Relaxed structures: HoCu2In

Films of HoCu2In with (110) faces were cut to different thicknesses. Each has the bulk's composition, and bare surfaces. The in-plane lattice was held at the bulk's, and all atoms relaxed.

The (110) surface of HoCu2In (Fm-3m), 4.6 Å film, spin-polarized, relaxed in PBEsol:
8
Lattice="4.6218 0 0 0 6.5362 0 0 0 15.3108" pbc="T T F"
Ho 2.311 3.268 6.118
Cu 0 1.318 6.708
Cu 0 5.218 6.708
In 2.311 0 6.756
Cu 2.311 1.95 8.603
In 0 3.268 8.555
Cu 2.311 4.587 8.603
Ho 0 0 9.193

The (110) surface of HoCu2In (Fm-3m), 9.2 Å film, spin-polarized, relaxed in PBEsol:
16
Lattice="4.6218 0 0 0 6.5362 0 0 0 19.9323" pbc="T T F"
Ho 2.311 3.268 6.061
In 2.311 0 6.439
Cu 0 1.403 6.633
Cu 0 5.133 6.633
Cu 2.311 1.798 8.456
Cu 2.311 4.739 8.456
In 0 3.268 8.681
Ho 0 0 9.019
Ho 2.311 3.268 10.913
In 2.311 0 11.251
Cu 0 1.47 11.477
Cu 0 5.066 11.477
Cu 2.311 1.865 13.299
Cu 2.311 4.671 13.299
In 0 3.268 13.493
Ho 0 0 13.871
